Sn2GeS6 (P-3m1)

Sn2GeS6 was built from Sn2GeSe6 (P-3m1; itself made from SnSe2 by substitution) by replacing Se by S.

How was it computed?
Structure relaxed by r2SCAN+rVV10 in the program VASP. Also run on that structure: the hybrid HSE06 (VASP) and TPSS (VASP). Relaxed separately: rev-vdW-DF2 (VASP).

Computing times, on virtual CPUs of a shared AMD EPYC server
Method | k-points | One run
r2SCAN+rVV10 (VASP) | 8×8×2 | 4 min on 2 CPUs
rev-vdW-DF2 (VASP) | 8×8×2 | 2.7 min on 1 CPU
TPSS (VASP) | 8×8×2 | 6.4 min on 1 CPU
HSE06 (VASP) | 4×4×1 | 5.5 min on 4 CPUs
sX-LDA (VASP) | 4×4×1 | 9.9 min on 4 CPUs
One run is the wall time to compute the 9-atom cell from scratch, at fixed geometry with those k-points, plus any analysis of its bands, orbitals and charges, which differs between methods.

The formation energy's elemental references include the S8 molecule.

What does the calculation predict?
Property | r2SCAN+rVV10 | HSE06 | rev-vdW-DF2 | TPSS
Band gap (eV) | 0.98 | 1.60 | 0.58 | 0.81
Formation energy (eV/atom) | −0.477 | n/a | −0.430 | n/a
Volume per atom (Å³) | 21.93 | n/a | 21.91 | n/a
Harmonic-mean electron mass (m_e) | 0.502 | n/a | 0.489 | 0.501
Harmonic-mean hole mass (m_e) | 1.30 | n/a | 0.88 | 1.29
Highest TO phonon at Γ (cm⁻¹) | n/a | n/a | 360 | n/a

In r2SCAN+rVV10 the gap is indirect; the valence edge is mainly S p; the conduction edge is mainly S p and Ge s.

What is known of its stability?
At 0 K, rev-vdW-DF2 finds no imaginary vibration at the zone centre.

Where are the atoms?
The crystal is trigonal (P-3m1). Its primitive cell in POSCAR format:
Sn2GeS6
1.0
3.5804 0 0
-1.7902 3.1007 0
0 0 17.777
Ge S Sn
1 6 2
Direct
0 0 0
0.6667 0.3333 0.9248
0.3333 0.6667 0.7543
0.6667 0.3333 0.2457
0.3333 0.6667 0.0752
0.6667 0.3333 0.5863
0.3333 0.6667 0.4137
0 0 0.6703
0 0 0.3297

Sn has 6 S at 2.55 Å; Ge has 6 S at 2.46 Å.